Relaxed structures: YInO3

In YInO3, one Y atom in 6 (site 2 of 2) was replaced by Dy, Lu or Ta. All runs used one cell of 30 atoms, in which the atoms and the lattice relaxed.

YInO3 (P63cm), relaxed in PBEsol (our DFT code):
{"group": "P6_3cm", "cell": {"a": 6.27, "c": 12.222}, "sites": [["In", "6c", 0, 0.3335, 0.2654], ["O", "2a", 0, 0, 0.2988], ["O", "4b", "1/3", "2/3", 0.2352], ["O", "6c", 0, 0.3056, 0.0934], ["O", "6c", 0, 0.3627, 0.4354], ["Y", "2a", 0, 0, 0.4951], ["Y", "4b", "1/3", "2/3", 0.031]]}

Dy substituting for Y (site 2 of 2) in YInO3 (P63cm), 1 in 6, spin-polarized, relaxed in PBEsol (our DFT code):
30
Lattice="6.2702 0 0 -3.1351 5.4302 0 0 0 12.2294" pbc="T T T"
Y 3.135 1.81 0.385
Dy 0 3.62 0.365
O 1.915 0 1.142
O -0.957 1.659 1.142
O 2.177 3.772 1.142
O 3.135 1.81 2.875
O 0 3.62 2.885
In -1.045 1.812 3.247
In 2.088 3.619 3.247
In -1.044 5.429 3.247
O 0 0 3.653
O 2.273 0.001 5.326
O 5.132 1.968 5.326
O 2 3.461 5.326
Y 0 0 6.054
Y 3.135 1.81 6.493
Y 0 3.62 6.492
O 0.957 1.66 7.256
O -2.176 3.771 7.256
O 1.219 5.429 7.256
O 3.135 1.81 8.99
O 0 3.62 8.996
In 4.18 0.001 9.358
In 1.046 1.81 9.358
In 4.18 3.62 9.358
O 0 0 9.77
O 3.999 0.006 11.439
O 1.141 1.964 11.439
O 4.266 3.46 11.439
Y 0 0 12.171

Dy substituting for Y (site 2 of 2) in YInO3 (P63cm), 1 in 6, spin-polarized, relaxed in r2SCAN (VASP):
30
Lattice="6.2973 0 0 -3.1487 5.4536 0 0 0 12.288" pbc="T T T"
Y 3.149 1.818 0.379
Dy 0 3.636 0.362
O 1.925 0 1.153
O -0.962 1.667 1.153
O 2.186 3.787 1.153
O 3.149 1.818 2.91
O 0 3.636 2.929
In -1.049 1.819 3.259
In 2.098 3.635 3.259
In -1.048 5.453 3.259
O 0 0 3.654
O 2.28 0.003 5.344
O 5.155 1.973 5.344
O 2.011 3.478 5.344
Y 0 0 6.084
Y 3.149 1.818 6.518
Y 0 3.636 6.515
O 0.961 1.67 7.297
O -2.183 3.786 7.297
O 1.222 5.451 7.297
O 3.149 1.818 9.052
O 0 3.636 9.065
In 4.198 0.001 9.401
In 1.05 1.817 9.401
In 4.197 3.635 9.401
O 0 0 9.797
O 4.022 0.012 11.486
O 1.148 1.965 11.486
O 4.276 3.477 11.486
Y 0 0 12.227

Lu substituting for Y (site 2 of 2) in YInO3 (P63cm), 1 in 6, relaxed in PBEsol (our DFT code):
30
Lattice="6.2553 0 0 -3.1276 5.4172 0 0 0 12.216" pbc="T T T"
Y 3.128 1.806 0.375
Lu 0 3.611 0.388
O -0.944 1.674 1.133
O 2.15 3.762 1.133
O -1.206 5.398 1.133
O 3.128 1.806 2.859
O 0 3.611 2.85
In -1.042 1.809 3.236
In 2.082 3.61 3.236
In -1.04 5.415 3.236
O 0 0 3.643
O -1.135 1.968 5.314
O 1.991 3.451 5.314
O -0.856 5.416 5.314
Y 0 0 6.046
Y 3.128 1.806 6.491
Y 0 3.611 6.49
O 4.347 0.004 7.254
O 0.958 1.651 7.254
O 4.078 3.762 7.254
O 3.128 1.806 8.997
O 0 3.611 8.965
In 1.04 1.811 9.359
In -2.079 3.611 9.359
In 1.04 5.412 9.359
O 0 0 9.773
O 1.119 1.994 11.436
O -1.961 3.451 11.436
O 0.842 5.39 11.436
Y 0 0 12.162

Lu substituting for Y (site 2 of 2) in YInO3 (P63cm), 1 in 6, relaxed in r2SCAN (VASP):
30
Lattice="6.2801 0 0 -3.14 5.4387 0 0 0 12.2804" pbc="T T T"
Y 3.14 1.813 0.371
Lu 0 3.626 0.384
O -0.949 1.681 1.145
O 2.159 3.776 1.145
O -1.21 5.421 1.145
O 3.14 1.813 2.896
O 0 3.626 2.886
In -1.046 1.816 3.251
In 2.09 3.625 3.251
In -1.044 5.436 3.251
O 0 0 3.646
O -1.138 1.975 5.334
O 1.999 3.466 5.334
O -0.861 5.437 5.334
Y 0 0 6.078
Y 3.14 1.813 6.518
Y 0 3.626 6.52
O 4.363 0.005 7.298
O 0.963 1.658 7.298
O 4.094 3.776 7.298
O 0 3.626 9.032
O 3.14 1.813 9.066
In 1.044 1.817 9.406
In -2.088 3.626 9.406
In 1.044 5.434 9.406
O 0 0 9.809
O 1.123 1.999 11.488
O -1.97 3.466 11.488
O 0.847 5.412 11.488
Y 0 0 12.226

Ta substituting for Y (site 2 of 2) in YInO3 (P63cm), 1 in 6, spin-polarized, relaxed in PBEsol (our DFT code):
{"group": "P31m", "cell": {"a": 6.214, "c": 12.357}, "sites": [["In", "3c", 0, 0.329, 0.261], ["In", "3c", 0, 0.6639, 0.7616], ["O", "1a", 0, 0, 0.2001], ["O", "1a", 0, 0, 0.7314], ["O", "2b", "1/3", "2/3", 0.2839], ["O", "2b", "1/3", "2/3", 0.8118], ["O", "3c", 0, 0.3014, 0.4329], ["O", "3c", 0, 0.3531, 0.0854], ["O", "3c", 0, 0.6325, 0.5916], ["O", "3c", 0, 0.7335, 0.9469], ["Ta", "1a", 0, 0, 0.0286], ["Y", "1a", 0, 0, 0.5348], ["Y", "2b", "1/3", "2/3", 0.0026], ["Y", "2b", "1/3", "2/3", 0.494]]}

Ta substituting for Y (site 2 of 2) in YInO3 (P63cm), 1 in 6, spin-polarized, relaxed in r2SCAN (VASP):
{"group": "P31m", "cell": {"a": 6.245, "c": 12.397}, "sites": [["In", "3c", 0, 0.3291, 0.2608], ["In", "3c", 0, 0.6645, 0.7624], ["O", "1a", 0, 0, 0.2003], ["O", "1a", 0, 0, 0.7324], ["O", "2b", "1/3", "2/3", 0.2815], ["O", "2b", "1/3", "2/3", 0.8112], ["O", "3c", 0, 0.3018, 0.4324], ["O", "3c", 0, 0.3534, 0.0855], ["O", "3c", 0, 0.6326, 0.5925], ["O", "3c", 0, 0.7344, 0.9468], ["Ta", "1a", 0, 0, 0.0284], ["Y", "1a", 0, 0, 0.5347], ["Y", "2b", "1/3", "2/3", 0.003], ["Y", "2b", "1/3", "2/3", 0.4946]]}
